Relaxed structures: SnGe5

Biaxial strain was applied to SnGe5 in the (100) plane. Positive strain is tensile. Indices refer to the conventional cell of the ordered crystal (Imm2). On the cubic axes of the simpler crystal in which Ge and Sn aren't told apart, (100) is of the type {110}. The atoms and the rest of the lattice relaxed, so that the only stress is the imposed one.

SnGe5 (Imm2), +0.8% biaxial strain in the (100) plane, relaxed in PBEsol (GPAW):
{"group": "Imm2", "cell": {"a": 4.099, "b": 12.454, "c": 5.881}, "sites": [["Ge", "2a", 0, 0, 0.0247], ["Ge", "4d", 0, 0.1684, 0.2488], ["Ge", "4d", 0, 0.3254, 0.9895], ["Sn", "2b", 0, 0.5, 0.2488]]}

SnGe5 (Imm2), +1.6% biaxial strain in the (100) plane, relaxed in PBEsol (GPAW):
{"group": "Imm2", "cell": {"a": 4.083, "b": 12.552, "c": 5.927}, "sites": [["Ge", "2a", 0, 0, 0.9745], ["Ge", "4d", 0, 0.1684, 0.752], ["Ge", "4d", 0, 0.3255, 0.0097], ["Sn", "2b", 0, 0.5, 0.752]]}

SnGe5 (Imm2), +2.4% biaxial strain in the (100) plane, relaxed in PBEsol (GPAW):
{"group": "Imm2", "cell": {"a": 4.068, "b": 12.651, "c": 5.974}, "sites": [["Ge", "2a", 0, 0, 0.0262], ["Ge", "4d", 0, 0.1684, 0.2472], ["Ge", "4d", 0, 0.3256, 0.991], ["Sn", "2b", 0, 0.5, 0.2473]]}

SnGe5 (Imm2), +2.4% biaxial strain in the (100) plane, other dimensions held, relaxed in PBEsol (GPAW):
{"group": "Imm2", "cell": {"a": 4.117, "b": 12.651, "c": 5.974}, "sites": [["Ge", "2a", 0, 0, 0.0252], ["Ge", "4d", 0, 0.1684, 0.2479], ["Ge", "4d", 0, 0.3256, 0.9903], ["Sn", "2b", 0, 0.5, 0.2484]]}
